Relaxed structures: KNaSr2Cl6

A uniaxial stress strained KNaSr2Cl6 along [11-20]. Positive strain is tensile. The atoms and the rest of the lattice relaxed, so that the only stress is the imposed one.

KNaSr2Cl6 (R3), +0.75% uniaxial strain along [11-20], relaxed in HSE06 (VASP):
10
Lattice="3.7554 -6.566 -2.1497 0.0015 -6.5602 4.2846 -3.7519 -6.5641 -2.1495" pbc="T T T"
Cl 1.449 -8.842 -2.182
Cl -1.267 -12.048 -1.735
Cl 2.132 -12.051 -0.233
Cl -2.618 -8.842 -0.144
Sr 0 -14.045 -0.006
Na 0.002 -10.057 -0.014
Sr 0.003 -4.094 0.002
Cl -0.878 -12.048 1.94
K -3.745 -13.11 2.13
Cl 1.196 -8.841 2.31

KNaSr2Cl6 (R3), +0.75% uniaxial strain along [11-20], relaxed in r2SCAN (VASP):
10
Lattice="3.7396 -6.5012 -2.1408 0.0012 -6.4945 4.2635 -3.7344 -6.4987 -2.1392" pbc="T T T"
Cl 1.439 -8.744 -2.136
Cl -1.241 -11.922 -1.74
Cl 2.121 -11.925 -0.21
Cl -2.569 -8.745 -0.156
Sr -0.001 -13.924 -0.007
Na 0.005 -9.962 -0.015
Sr 0.003 -4.062 0.002
Cl -0.894 -11.921 1.917
K -3.728 -12.994 2.119
Cl 1.16 -8.743 2.274

KNaSr2Cl6 (R3), +1.5% uniaxial strain along [11-20], relaxed in HSE06 (VASP):
10
Lattice="3.7849 -6.5499 -2.1492 0.0031 -6.5382 4.2689 -3.7783 -6.5461 -2.149" pbc="T T T"
Cl 1.474 -8.819 -2.185
Cl -1.279 -12.014 -1.742
Cl 2.14 -12.02 -0.243
Cl -2.636 -8.818 -0.146
Sr 0 -14.007 -0.012
Na 0.004 -10.025 -0.024
Sr 0.005 -4.086 0.003
Cl -0.886 -12.012 1.928
K -3.765 -13.063 2.108
Cl 1.213 -8.815 2.298

KNaSr2Cl6 (R3), +1.5% uniaxial strain along [11-20], relaxed in PBEsol (VASP):
10
Lattice="3.7473 -6.4266 -2.1287 0.0024 -6.4146 4.2254 -3.7424 -6.4237 -2.1286" pbc="T T T"
Cl 1.475 -8.642 -2.154
Cl -1.257 -11.791 -1.726
Cl 2.109 -11.795 -0.233
Cl -2.606 -8.644 -0.163
Sr -0.002 -13.763 -0.014
Na 0.001 -9.825 -0.025
Sr 0.005 -4.025 0.003
Cl -0.886 -11.789 1.897
K -3.73 -12.813 2.085
Cl 1.185 -8.641 2.28

KNaSr2Cl6 (R3), +1.5% uniaxial strain along [11-20], relaxed in r2SCAN (VASP):
10
Lattice="3.7677 -6.4845 -2.1406 0.0028 -6.4713 4.2464 -3.7619 -6.4811 -2.1405" pbc="T T T"
Cl 1.464 -8.719 -2.14
Cl -1.253 -11.887 -1.749
Cl 2.126 -11.893 -0.223
Cl -2.588 -8.721 -0.161
Sr -0.002 -13.886 -0.017
Na 0.003 -9.931 -0.024
Sr 0.005 -4.054 0.003
Cl -0.903 -11.886 1.904
K -3.749 -12.945 2.093
Cl 1.178 -8.716 2.26

KNaSr2Cl6 (R3), +2.25% uniaxial strain along [11-20], relaxed in HSE06 (VASP):
10
Lattice="3.8148 -6.534 -2.1496 0.0051 -6.5155 4.2527 -3.8043 -6.5278 -2.1494" pbc="T T T"
Cl 1.499 -8.796 -2.19
Cl -1.288 -11.977 -1.75
Cl 2.149 -11.988 -0.254
Cl -2.655 -8.795 -0.15
Sr 0.001 -13.97 -0.021
Na 0.007 -9.992 -0.038
Sr 0.008 -4.078 0.003
Cl -0.893 -11.977 1.915
K -3.784 -13.015 2.087
Cl 1.231 -8.788 2.286

KNaSr2Cl6 (R3), +2.25% uniaxial strain along [11-20], relaxed in PBEsol (VASP):
10
Lattice="3.7765 -6.4101 -2.1288 0.0038 -6.3915 4.208 -3.7685 -6.4055 -2.1286" pbc="T T T"
Cl 1.5 -8.618 -2.158
Cl -1.268 -11.755 -1.734
Cl 2.115 -11.762 -0.245
Cl -2.624 -8.62 -0.166
Sr -0.003 -13.724 -0.023
Na 0.003 -9.791 -0.038
Sr 0.007 -4.017 0.004
Cl -0.895 -11.752 1.884
K -3.75 -12.766 2.062
Cl 1.203 -8.614 2.266

KNaSr2Cl6 (R3), +2.25% uniaxial strain along [11-20], relaxed in r2SCAN (VASP):
10
Lattice="3.7974 -6.4689 -2.1395 0.0058 -6.4492 4.2296 -3.7878 -6.4629 -2.1406" pbc="T T T"
Cl 1.49 -8.695 -2.143
Cl -1.263 -11.852 -1.756
Cl 2.133 -11.861 -0.232
Cl -2.605 -8.697 -0.164
Sr -0.001 -13.849 -0.023
Na 0.007 -9.9 -0.041
Sr 0.008 -4.046 0.004
Cl -0.91 -11.851 1.892
K -3.767 -12.897 2.071
Cl 1.196 -8.69 2.247

KNaSr2Cl6 (R3), +2.25% uniaxial strain along [11-20], other dimensions held, relaxed in HSE06 (VASP):
10
Lattice="3.8095 -6.5818 -2.151 0 -6.5818 4.3021 -3.8095 -6.5818 -2.151" pbc="T T T"
Cl 1.485 -8.867 -2.202
Cl -1.305 -12.084 -1.724
Cl 2.146 -12.087 -0.238
Cl -2.678 -8.87 -0.131
Sr -0.007 -14.079 0.01
Na 0.002 -10.084 -0.012
Sr 0.003 -4.106 0.011
Cl -0.892 -12.081 1.958
K -3.8 -13.137 2.138
Cl 1.235 -8.875 2.341

KNaSr2Cl6 (R3), +2.25% uniaxial strain along [11-20], other dimensions held, relaxed in PBEsol (VASP):
10
Lattice="3.7725 -6.4601 -2.1301 0 -6.4601 4.2602 -3.7725 -6.4601 -2.1301" pbc="T T T"
Cl 1.487 -8.695 -2.173
Cl -1.283 -11.865 -1.706
Cl 2.117 -11.865 -0.227
Cl -2.647 -8.698 -0.146
Sr -0.007 -13.835 0.01
Na 0 -9.884 -0.01
Sr 0.003 -4.045 0.011
Cl -0.89 -11.859 1.929
K -3.763 -12.892 2.116
Cl 1.211 -8.706 2.325

KNaSr2Cl6 (R3), +2.25% uniaxial strain along [11-20], other dimensions held, relaxed in r2SCAN (VASP):
10
Lattice="3.7926 -6.5143 -2.1415 0 -6.5143 4.283 -3.7926 -6.5143 -2.1415" pbc="T T T"
Cl 1.476 -8.765 -2.155
Cl -1.28 -11.955 -1.727
Cl 2.134 -11.957 -0.215
Cl -2.627 -8.769 -0.142
Sr -0.008 -13.952 0.011
Na -0.001 -9.991 -0.017
Sr 0.003 -4.071 0.012
Cl -0.908 -11.951 1.939
K -3.782 -13.014 2.128
Cl 1.202 -8.777 2.306
